Relaxed structures: W5Ge4Si6

The amount of Mo in W5Ge4Si6 was varied, by putting it in place of one W atom (next to 4 Ge and 6 Si) in cells of 30 and 15 atoms. In each cell the atoms and the lattice relaxed.

W5Ge4Si6 (I4mm), relaxed in r2SCAN:
{"group": "I4mm", "cell": {"a": 3.257, "c": 39.766}, "sites": [["Ge", "2a", 0, 0, 0.4669], ["Ge", "2a", 0, 0, 0.5342], ["Ge", "2a", 0, 0, 0.7322], ["Ge", "2a", 0, 0, 0.8665], ["Si", "2a", 0, 0, 0.0692], ["Si", "2a", 0, 0, 0.1336], ["Si", "2a", 0, 0, 0.2673], ["Si", "2a", 0, 0, 0.3315], ["Si", "2a", 0, 0, 0.6665], ["Si", "2a", 0, 0, 0.9322], ["W", "2a", 0, 0, 0.0005], ["W", "2a", 0, 0, 0.1988], ["W", "2a", 0, 0, 0.3999], ["W", "2a", 0, 0, 0.6013], ["W", "2a", 0, 0, 0.7994]]}

Mo substituting for W (next to 4 Ge and 6 Si) in W5Ge4Si6 (I4mm), 10% Mo, relaxed in r2SCAN:
30
Lattice="3.2562 3.2562 0 3.2563 -3.2563 0 -1.6281 -1.6281 -19.8915" pbc="T T T"
Ge 0 0 -18.572
Ge 3.256 0 -18.572
Si 1.628 -1.628 -17.193
Si 1.628 1.628 -17.193
W 0 0 -15.91
W 3.256 0 -15.91
Ge 1.628 -1.628 -14.58
Ge 1.628 1.628 -14.58
Si 0 0 -13.189
Si 3.256 0 -13.187
W 1.628 -1.628 -11.913
W 1.628 1.628 -11.913
Si 0 0 -10.637
Si 3.256 0 -10.635
Ge 1.628 -1.628 -9.235
Ge 1.628 1.628 -9.235
W 0 0 -7.908
Mo 3.256 0 -7.908
Si 1.628 -1.628 -6.623
Si 1.628 1.628 -6.623
Si 0 0 -5.313
Si 3.256 0 -5.318
W 1.628 -1.628 -4.028
W 1.628 1.628 -4.028
Si 0 0 -2.754
Si 3.256 0 -2.757
Ge 1.628 -1.628 -1.36
Ge 1.628 1.628 -1.36
W 0 0 -0.022
W 3.256 0 -0.021

Mo substituting for W (next to 4 Ge and 6 Si) in W5Ge4Si6 (I4mm), 10% Mo, relaxed in PBEsol:
30
Lattice="3.2437 3.2437 0 3.2437 -3.2437 0 -1.6218 -1.6218 -19.909" pbc="T T T"
Ge 0 0 -18.587
Ge 3.244 0 -18.587
Si 1.622 -1.622 -17.212
Si 1.622 1.622 -17.212
W 0 0 -15.925
W 3.244 0 -15.925
Ge 1.622 -1.622 -14.588
Ge 1.622 1.622 -14.588
Si 0 0 -13.204
Si 3.244 0 -13.201
W 1.622 -1.622 -11.923
W 1.622 1.622 -11.923
Si 0 0 -10.642
Si 3.244 0 -10.639
Ge 1.622 -1.622 -9.246
Ge 1.622 1.622 -9.246
W 0 0 -7.915
Mo 3.244 0 -7.916
Si 1.622 -1.622 -6.629
Si 1.622 1.622 -6.629
Si 0 0 -5.32
Si 3.244 0 -5.326
W 1.622 -1.622 -4.032
W 1.622 1.622 -4.032
Si 0 0 -2.752
Si 3.244 0 -2.755
Ge 1.622 -1.622 -1.364
Ge 1.622 1.622 -1.364
W 0 0 -0.022
W 3.244 0 -0.022

Mo substituting for W (next to 4 Ge and 6 Si) in W5Ge4Si6 (I4mm), 20% Mo, relaxed in r2SCAN:
15
Lattice="0 -3.2555 0 -3.2555 0 0 1.6278 -1.6278 -19.8935" pbc="T T T"
Ge 0 -3.256 -18.575
Si -1.628 -1.628 -17.196
W 0 -3.256 -15.912
Ge -1.628 -1.628 -14.582
Si 0 -3.256 -13.191
W -1.628 -1.628 -11.916
Si 0 -3.256 -10.637
Ge -1.628 -1.628 -9.233
Mo 0 -3.256 -7.91
Si -1.628 -1.628 -6.624
Si 0 -3.256 -5.317
W -1.628 -1.628 -4.028
Si 0 -3.256 -2.754
Ge -1.628 -1.628 -1.359
W 0 -3.256 -0.022

Mo substituting for W (next to 4 Ge and 6 Si) in W5Ge4Si6 (I4mm), 20% Mo, relaxed in PBEsol:
15
Lattice="0 -3.2425 0 -3.2425 0 0 1.6213 -1.6213 -19.9104" pbc="T T T"
Ge 0 -3.243 -18.587
Si -1.621 -1.621 -17.213
W 0 -3.243 -15.925
Ge -1.621 -1.621 -14.589
Si 0 -3.243 -13.203
W -1.621 -1.621 -11.924
Si 0 -3.243 -10.64
Ge -1.621 -1.621 -9.243
Mo 0 -3.243 -7.917
Si -1.621 -1.621 -6.632
Si 0 -3.243 -5.326
W -1.621 -1.621 -4.033
Si 0 -3.243 -2.754
Ge -1.621 -1.621 -1.365
W 0 -3.243 -0.022

Mo substituting for W (next to 4 Ge and 6 Si) in W5Ge4Si6 (I4mm), 20% Mo, relaxed in HSE06:
15
Lattice="0 -3.2467 0 -3.2467 0 0 1.6233 -1.6233 -19.8645" pbc="T T T"
Ge 0 -3.247 -18.55
Si -1.623 -1.623 -17.172
W 0 -3.247 -15.888
Ge -1.623 -1.623 -14.561
Si 0 -3.247 -13.17
W -1.623 -1.623 -11.896
Si 0 -3.247 -10.618
Ge -1.623 -1.623 -9.216
Mo 0 -3.247 -7.899
Si -1.623 -1.623 -6.622
Si 0 -3.247 -5.309
W -1.623 -1.623 -4.024
Si 0 -3.247 -2.749
Ge -1.623 -1.623 -1.356
W 0 -3.247 -0.022
